Relaxed structures: LaFeO3

In LaFeO3, every O atom was replaced by S or Se. Each began in the structure of LaFeO3, and the atoms and the lattice relaxed within its symmetry.

LaFeO3 (Pnma), spin-polarized, relaxed in PBEsol (VASP):
{"group": "Pnma", "cell": {"a": 5.387, "b": 7.624, "c": 5.447}, "sites": [["Fe", "4a", 0, 0, 0], ["La", "4c", 0.0127, 0.25, 0.497], ["O", "4c", 0.0025, 0.75, 0.0568], ["O", "8d", 0.2364, 0.5299, 0.7365]]}
